Monoclinic Ca3NiCu from first principles

This crystal was built from Ca3PdCu (P21/m) by replacing Pd by Rh, then replacing Rh by Ni.

Method
The geometry is from r2SCAN (VASP, 500 eV cutoff) under symmetry constraints. Values from PBEsol (VASP) and the machine-learned potential PET-OMat-S follow a separate relaxation.

Computing times, on virtual CPUs of a shared Intel Xeon server
Method | k-points | One run
r2SCAN (VASP) | 5×8×5 | not given
r2SCAN (GPAW) | 5×8×5 | 19 min on 8 CPUs
PBEsol (VASP) | 5×8×5 | not given
MS-PBEl (VASP) | 5×8×5 | not given
PET-OMat-S | n/a | under 1 s on 1 CPU
One run is the wall time to compute the 10-atom cell from scratch, at fixed geometry with those k-points, plus any analysis of its bands, orbitals and charges, which differs between methods.

The properties listed below are for a state with no moment on Ni. The density of states is a broadened average over interpolated bands, and can be 20% or more from the value at the Fermi level itself.

Structure
The crystal is monoclinic (P21/m). Its primitive cell in extended XYZ format, in Å:
10
Lattice="0 -2.9161 7.2566 4.1318 0 0 0 8.3536 0.2344" pbc="T T T"
Ca 3.099 1.643 0.783
Ca 1.033 3.794 6.708
Ca 3.099 6.882 2.489
Ca 1.033 -1.444 5.002
Ca 3.099 1.514 4.673
Ca 1.033 3.923 2.818
Cu 3.099 4.63 0.481
Cu 1.033 0.808 7.01
Ni 3.099 4.855 4.788
Ni 1.033 0.583 2.703

Stability
At 0 K, PET-OMat-S finds no imaginary vibration in a supercell of 20 atoms.

Properties
Property | Method and value
Formation energy (eV/atom) | r2SCAN gives −0.020, PBEsol gives −0.043, PET-OMat-S gives −0.081
Volume per atom (Å³) | r2SCAN gives 25.33, PBEsol gives 24.32, PET-OMat-S gives 25.37
Bulk modulus (GPa) | PET-OMat-S gives 34
Density of states within 0.4 eV of E_F (states/eV per atom) | r2SCAN gives 0.53, PBEsol gives 0.55

It has no band gap in r2SCAN.